Relaxed structures: Te3As4

In Te3As4, one As atom in 16 (3-fold site) was replaced by Si, P or Ge. All runs used one cell of 28 atoms, in which the atoms and the lattice relaxed.

Te3As4 (R-3m), relaxed in HSE06+D3(BJ) (our DFT code):
{"group": "R-3m", "cell": {"a": 3.916, "c": 37.937}, "sites": [["As", "6c", 0, 0, 0.1505], ["As", "6c", 0, 0, 0.2846], ["Te", "3a", 0, 0, 0], ["Te", "6c", 0, 0, 0.4242]]}

P substituting for As (3-fold site) in Te3As4 (R-3m), 1 in 16, relaxed in r2SCAN+D3(BJ) (our DFT code):
{"group": "R3m", "cell": {"a": 7.927, "c": 39.362}, "sites": [["As", "3a", 0, 0, 0.1512], ["As", "3a", 0, 0, 0.2764], ["As", "3a", 0, 0, 0.7067], ["As", "9b", 0.004, 0.502, 0.2873], ["As", "9b", 0.0049, 0.5025, 0.8499], ["As", "9b", 0.0056, 0.5028, 0.718], ["As", "9b", 0.1707, 0.3413, 0.4854], ["P", "3a", 0, 0, 0.8461], ["Te", "3a", 0, 0, 0.0018], ["Te", "3a", 0, 0, 0.4248], ["Te", "3a", 0, 0, 0.5792], ["Te", "9b", 0.0025, 0.5013, 0.9991], ["Te", "9b", 0.0069, 0.5035, 0.4225], ["Te", "9b", 0.0075, 0.5037, 0.5758]]}

P substituting for As (3-fold site) in Te3As4 (R-3m), 1 in 16, relaxed in rVV10 (our DFT code):
{"group": "R3m", "cell": {"a": 8.145, "c": 40.065}, "sites": [["As", "3a", 0, 0, 0.2929], ["As", "3a", 0, 0, 0.7233], ["As", "3a", 0, 0, 0.8491], ["As", "9b", 0.0091, 0.5045, 0.8479], ["As", "9b", 0.1685, 0.3371, 0.0465], ["As", "9b", 0.169, 0.338, 0.4837], ["As", "9b", 0.1693, 0.3386, 0.615], ["P", "3a", 0, 0, 0.1537], ["Te", "3a", 0, 0, 0.4212], ["Te", "3a", 0, 0, 0.5752], ["Te", "3a", 0, 0, 0.9984], ["Te", "9b", 0.1676, 0.3352, 0.3341], ["Te", "9b", 0.1699, 0.3398, 0.9107], ["Te", "9b", 0.17, 0.34, 0.7574]]}

P substituting for As (3-fold site) in Te3As4 (R-3m), 1 in 16, relaxed in HSE06+D3(BJ) (our DFT code):
{"group": "R3m", "cell": {"a": 7.797, "c": 38.062}, "sites": [["As", "3a", 0, 0, 0.15], ["As", "3a", 0, 0, 0.2767], ["As", "3a", 0, 0, 0.708], ["As", "9b", 0.0031, 0.5016, 0.2863], ["As", "9b", 0.0044, 0.5022, 0.8503], ["As", "9b", 0.0045, 0.5022, 0.7185], ["As", "9b", 0.1704, 0.3407, 0.4849], ["P", "3a", 0, 0, 0.8469], ["Te", "3a", 0, 0, 0.0013], ["Te", "3a", 0, 0, 0.4263], ["Te", "3a", 0, 0, 0.5768], ["Te", "9b", 0.004, 0.502, 0.9994], ["Te", "9b", 0.0075, 0.5037, 0.4245], ["Te", "9b", 0.0082, 0.5041, 0.5742]]}

P substituting for As (3-fold site) in Te3As4 (R-3m), 1 in 16, relaxed in LDA (CP2K):
{"group": "R3m", "cell": {"a": 7.939, "c": 37.678}, "sites": [["As", "3a", 0, 0, 0.1505], ["As", "3a", 0, 0, 0.2812], ["As", "3a", 0, 0, 0.7139], ["As", "9b", 0.0005, 0.5002, 0.7166], ["As", "9b", 0.001, 0.5005, 0.2846], ["As", "9b", 0.003, 0.5015, 0.8502], ["As", "9b", 0.1715, 0.3431, 0.4844], ["P", "3a", 0, 0, 0.8475], ["Te", "3a", 0, 0, 0.0003], ["Te", "3a", 0, 0, 0.4262], ["Te", "3a", 0, 0, 0.5747], ["Te", "9b", 0.0009, 0.5005, 0.9999], ["Te", "9b", 0.002, 0.501, 0.4256], ["Te", "9b", 0.0026, 0.5013, 0.5738]]}
